Relaxed structures: BiSeCl

Hydrostatic pressure was applied to BiSeCl. The atoms and the lattice relaxed at each pressure.

BiSeCl (Pnma), at 1.5 GPa, relaxed in PBE:
{"group": "Pnma", "cell": {"a": 13.086, "b": 4.091, "c": 6.915}, "sites": [["Bi", "4c", 0.1192, 0.25, 0.9072], ["Cl", "4c", 0.2409, 0.25, 0.5543], ["Se", "4c", 0.0038, 0.25, 0.2557]]}

BiSeCl (Pnma), at 3 GPa, relaxed in PBE (doubtful: the cell's symmetry or starting geometry may have kept it from a lower structure):
{"group": "Pnma", "cell": {"a": 13.135, "b": 4.042, "c": 6.577}, "sites": [["Bi", "4c", 0.1186, 0.25, 0.9051], ["Cl", "4c", 0.2362, 0.25, 0.5365], ["Se", "4c", 0.0024, 0.25, 0.2704]]}

BiSeCl (Pnma), at 4.5 GPa, relaxed in PBE:
{"group": "Pnma", "cell": {"a": 14.077, "b": 4.097, "c": 5.453}, "sites": [["Bi", "4c", 0.1263, 0.25, 0.9641], ["Cl", "4c", 0.2152, 0.25, 0.4788], ["Se", "4c", 0.0335, 0.75, 0.7127]]}

BiSeCl (Pnma), at 6 GPa, relaxed in PBE:
{"group": "Pnma", "cell": {"a": 14.026, "b": 4.053, "c": 5.388}, "sites": [["Bi", "4c", 0.1262, 0.25, 0.9688], ["Cl", "4c", 0.2152, 0.25, 0.481], ["Se", "4c", 0.0345, 0.75, 0.7087]]}
